Relaxed structures: Y2Ru2O7

A uniaxial stress strained Y2Ru2O7 along [001]. Positive strain is tensile. The atoms and the rest of the lattice relaxed, so that the only stress is the imposed one.

Y2Ru2O7 (Fd-3m), spin-polarized, relaxed in r2SCAN (VASP):
{"group": "Fd-3m", "origin": 2, "cell": {"a": 10.163}, "sites": [["O", "8a", 0.125, 0.125, 0.125], ["O", "48f", 0.0871, 0.375, 0.875], ["Ru", "16d", 0, 0, 0.5], ["Y", "16c", 0, 0, 0]]}

Y2Ru2O7 (Fd-3m), -0.5% uniaxial strain along [001], spin-polarized, relaxed in r2SCAN (VASP):
{"group": "I4_1/amd", "origin": 2, "cell": {"a": 7.197, "c": 10.112}, "sites": [["O", "4a", 0, 0.25, 0.875], ["O", "8e", 0, 0.25, 0.1631], ["O", "16g", 0.2122, 0.0378, 0.375], ["Ru", "8d", 0, 0, 0.5], ["Y", "8c", 0, 0, 0]]}

Y2Ru2O7 (Fd-3m), -0.5% uniaxial strain along [001], spin-polarized, relaxed in PBEsol (Quantum ESPRESSO) (doubtful):
{"group": "I4_1/amd", "origin": 2, "cell": {"a": 7.132, "c": 10.02}, "sites": [["O", "4a", 0, 0.25, 0.875], ["O", "8e", 0, 0.25, 0.1659], ["O", "16g", 0.2096, 0.0404, 0.375], ["Ru", "8d", 0, 0, 0.5], ["Y", "8c", 0, 0, 0]]}

Y2Ru2O7 (Fd-3m), -1% uniaxial strain along [001], spin-polarized, relaxed in r2SCAN (VASP):
{"group": "I4_1/amd", "origin": 2, "cell": {"a": 7.208, "c": 10.061}, "sites": [["O", "4a", 0, 0.25, 0.875], ["O", "8e", 0, 0.25, 0.1633], ["O", "16g", 0.2124, 0.0376, 0.375], ["Ru", "8d", 0, 0, 0.5], ["Y", "8c", 0, 0, 0]]}

Y2Ru2O7 (Fd-3m), -1% uniaxial strain along [001], spin-polarized, relaxed in PBEsol (Quantum ESPRESSO) (doubtful):
{"group": "I4_1/amd", "origin": 2, "cell": {"a": 7.144, "c": 9.97}, "sites": [["O", "4a", 0, 0.25, 0.875], ["O", "8e", 0, 0.25, 0.1662], ["O", "16g", 0.2099, 0.0401, 0.375], ["Ru", "8d", 0, 0, 0.5], ["Y", "8c", 0, 0, 0]]}

Y2Ru2O7 (Fd-3m), -1.5% uniaxial strain along [001], spin-polarized, relaxed in r2SCAN (VASP):
{"group": "I4_1/amd", "origin": 2, "cell": {"a": 7.219, "c": 10.01}, "sites": [["O", "4a", 0, 0.25, 0.875], ["O", "8e", 0, 0.25, 0.1634], ["O", "16g", 0.2125, 0.0375, 0.375], ["Ru", "8d", 0, 0, 0.5], ["Y", "8c", 0, 0, 0]]}

Y2Ru2O7 (Fd-3m), -1.5% uniaxial strain along [001], spin-polarized, relaxed in PBEsol (Quantum ESPRESSO) (doubtful):
{"group": "I4_1/amd", "origin": 2, "cell": {"a": 7.155, "c": 9.919}, "sites": [["O", "4a", 0, 0.25, 0.875], ["O", "8e", 0, 0.25, 0.1666], ["O", "16g", 0.2101, 0.0399, 0.375], ["Ru", "8d", 0, 0, 0.5], ["Y", "8c", 0, 0, 0]]}

Y2Ru2O7 (Fd-3m), -1.5% uniaxial strain along [001], other dimensions held, spin-polarized, relaxed in r2SCAN (VASP):
{"group": "I4_1/amd", "origin": 2, "cell": {"a": 7.186, "c": 10.01}, "sites": [["O", "4a", 0, 0.25, 0.875], ["O", "8e", 0, 0.25, 0.1631], ["O", "16g", 0.2127, 0.0373, 0.375], ["Ru", "8d", 0, 0, 0.5], ["Y", "8c", 0, 0, 0]]}

Y2Ru2O7 (Fd-3m), -1.5% uniaxial strain along [001], other dimensions held, spin-polarized, relaxed in PBEsol (Quantum ESPRESSO) (doubtful):
{"group": "I4_1/amd", "origin": 2, "cell": {"a": 7.121, "c": 9.919}, "sites": [["O", "4a", 0, 0.25, 0.875], ["O", "8e", 0, 0.25, 0.166], ["O", "16g", 0.2103, 0.0397, 0.375], ["Ru", "8d", 0, 0, 0.5], ["Y", "8c", 0, 0, 0]]}
